Relaxed structures: BaMnPAs

Biaxial strain was applied to BaMnPAs in the (110) plane. Positive strain is tensile. Indices refer to the conventional cell of the ordered crystal (I4/mmm). The atoms and the rest of the lattice relaxed, so that the only stress is the imposed one.

BaMnPAs (I4/mmm), -1.6% biaxial strain in the (110) plane, spin-polarized, relaxed in PBEsol (VASP):
{"group": "Fmmm", "cell": {"a": 5.451, "b": 5.586, "c": 22.719}, "sites": [["As", "8e", 0.25, 0.25, 0], ["Ba", "8i", 0, 0, 0.1159], ["Mn", "8f", 0.25, 0.25, 0.25], ["P", "8i", 0, 0, 0.3053]]}

BaMnPAs (I4/mmm), -0.8% biaxial strain in the (110) plane, spin-polarized, relaxed in PBEsol (VASP):
{"group": "Fmmm", "cell": {"a": 5.496, "b": 5.56, "c": 22.904}, "sites": [["As", "8e", 0.25, 0.25, 0], ["Ba", "8i", 0, 0, 0.1157], ["Mn", "8f", 0.25, 0.25, 0.25], ["P", "8i", 0, 0, 0.3052]]}

BaMnPAs (I4/mmm), +0.8% biaxial strain in the (110) plane, spin-polarized, relaxed in PBEsol (VASP):
{"group": "Fmmm", "cell": {"a": 5.522, "b": 5.584, "c": 23.273}, "sites": [["As", "8e", 0.25, 0.25, 0], ["Ba", "8i", 0, 0, 0.3847], ["Mn", "8f", 0.25, 0.25, 0.25], ["P", "8i", 0, 0, 0.1951]]}

BaMnPAs (I4/mmm), +1.6% biaxial strain in the (110) plane, spin-polarized, relaxed in PBEsol (VASP):
{"group": "Fmmm", "cell": {"a": 5.498, "b": 5.629, "c": 23.458}, "sites": [["As", "8e", 0.25, 0.25, 0], ["Ba", "8i", 0, 0, 0.1152], ["Mn", "8f", 0.25, 0.25, 0.25], ["P", "8i", 0, 0, 0.3047]]}

BaMnPAs (I4/mmm), +1.6% biaxial strain in the (110) plane, other dimensions held, spin-polarized, relaxed in PBEsol (VASP):
{"group": "Fmmm", "cell": {"a": 5.54, "b": 5.629, "c": 23.458}, "sites": [["As", "8e", 0.25, 0.25, 0], ["Ba", "8i", 0, 0, 0.3849], ["Mn", "8f", 0.25, 0.25, 0.25], ["P", "8i", 0, 0, 0.1954]]}
